Na3CuAgAuC6 (Cm)

Na3CuAgAuC6 was built from NaAgC2 (P4/mmm) by replacing 33.3% of the Ag by Au in an ordered pattern, then replacing 50% of the Ag by Cu in an ordered pattern.

Method
HSE06: hybrid DFT (our DFT code), gave the structure
r2SCAN: meta-GGA DFT (our DFT code), relaxed for itself
r2SCAN+SOC: meta-GGA DFT (our DFT code), relaxed for itself

Computing times, on virtual CPUs of a shared AMD EPYC server
Method | k-points | One run
HSE06 (our DFT code) | 5×5×4 | 2 min on 4 CPUs
r2SCAN (our DFT code) | 5×5×4 | 2.1 min on 1 CPU
r2SCAN+SOC (our DFT code) | 5×5×4 | 2.1 min on 2 CPUs
B3LYP (our DFT code) | 3×3×2 | 1.9 min on 1 CPU
G0W0@PBE (VASP) | 2×2×2 | not given
evGW0@r2SCAN (VASP) | 2×2×2 | not given
One run is the wall time to compute the 12-atom cell from scratch, at fixed geometry with those k-points, plus any analysis of its bands, orbitals and charges, which differs between methods. Semilocal runs correct the energies, forces and stresses of B3LYP (our DFT code) for a coarse k-mesh, and a single run's time leaves them out.

The formation energy's elemental references include diamond-cubic C.

Properties
Property | Method and value
Band gap (eV) | HSE06 gives 2.09, r2SCAN gives 1.15, r2SCAN+SOC gives 1.12
Formation energy (eV/atom) | HSE06 gives 0.295, r2SCAN gives 0.223, r2SCAN+SOC gives 0.222
Volume per atom (Å³) | HSE06 gives 18.47, r2SCAN gives 17.79, r2SCAN+SOC gives 17.76
Harmonic-mean electron mass (m_e) | r2SCAN gives 0.322, r2SCAN+SOC gives 0.319

In HSE06 the gap is indirect. The self-consistent evGW0@r2SCAN in the program VASP gives a band gap of 2.47 eV. The hybrid B3LYP in our DFT code disagrees on the band gap, giving 2.71 eV.

Stability
At 0 K, HSE06 finds no imaginary vibration at the zone centre. In HSE06 it is unstable against its elements.

Structure
The crystal is monoclinic, Cm (No. 8), with a = 11.639 Å, b = 5.348 Å, c = 7.432 Å, β = 106.6°. Its sites are C 2a (0.7996, 0, 0.702), 2a (0.1191, 0, 0.381), 2a (0.4620, 0, 0.036), 2a (0.5424, 0, 0.958), 2a (0.8793, 0, 0.622), 2a (0.1985, 0, 0.300); Na 2a (0.0013, 0, 0.001), 2a (0.3339, 0, 0.664), 2a (0.6635, 0, 0.337); Au 2a (0.6712, 0, 0.830); Cu 2a (0.9998, 0, 0.503); Ag 2a (0.3293, 0, 0.166).